Crystal record: LaGeSi (P63/mmc)

This crystal was built from LaCuSi (P63/mmc) by replacing Cu by Ge.

How was it computed?
Structure relaxed by PBEsol in a DFT program. Relaxed separately: the machine-learned potential PET-OMAD-S.

Computing times, on virtual CPUs of a shared Intel Xeon (Granite Rapids) server
Method | k-points | One run
PBEsol | 10×10×5 | 26 s on 1 CPU
r2SCAN | 10×10×5 | 22 s on 1 CPU
PET-OMAD-S | n/a | under 1 s on 1 CPU
One run is the wall time to compute the 6-atom cell from scratch, at fixed geometry with those k-points, plus any analysis of its bands, orbitals and charges, which differs between methods.

PBEsol: This metal's phonons change too much with the k-mesh or smearing to give. The plasma energy is the unscreened one, from the bands' slopes on the Fermi surface, which was sampled on a fine grid of its own, and not on the k-mesh. It is not the plasmon's energy, which is shifted by transitions between bands. Among metals that have been measured, Drude fits to optical data mostly come within 10% of such values for simple and noble metals. They are up to about 40% lower for transition metals and their compounds, and lower still for strongly correlated ones. The mean over directions is a root mean square. The product ρλ of resistivity and mean free path follows from the Fermi surface alone, which was sampled on a fine grid of its own, and not on the k-mesh. It assumes one mean free path λ for all electrons, and gives neither ρ nor λ by itself. The smaller it is, the less resistivity a thin film's or wire's surfaces add. As a guide to real films it is rough: among metals that have been measured, fits to resistivity against thickness match it for some, and are larger for most, at times tenfold. The mean over directions is a harmonic one, and can be far from the value in any one direction: here the values in the basal plane and along c differ by a factor of up to 1.6.

Where are the atoms?
The crystal is hexagonal (P63/mmc). Its primitive cell in extended XYZ format, in Å:
6
Lattice="4.2541 0 0 -2.1271 3.6842 0 0 0 8.4661" pbc="T T T"
Si 2.127 1.228 6.35
Si 0 2.456 2.117
Ge 0 2.456 6.35
Ge 2.127 1.228 2.117
La 0 0 4.233
La 0 0 0

What is known of its stability?
At 0 K, PET-OMAD-S finds no imaginary vibration in a supercell of 24 atoms.

What does the calculation predict?
Method | Formation energy (eV/atom) | Volume per atom (Å³) | Drude plasma energy (mean over directions), in eV | Resistivity times mean free path, ρλ (mean over directions), in 10⁻¹⁶ Ω m²
PBEsol | −0.675 | 22.11 | 5.98 | 8.9
PET-OMAD-S | −0.640 | 22.00 | n/a | n/a

It has no band gap in PBEsol.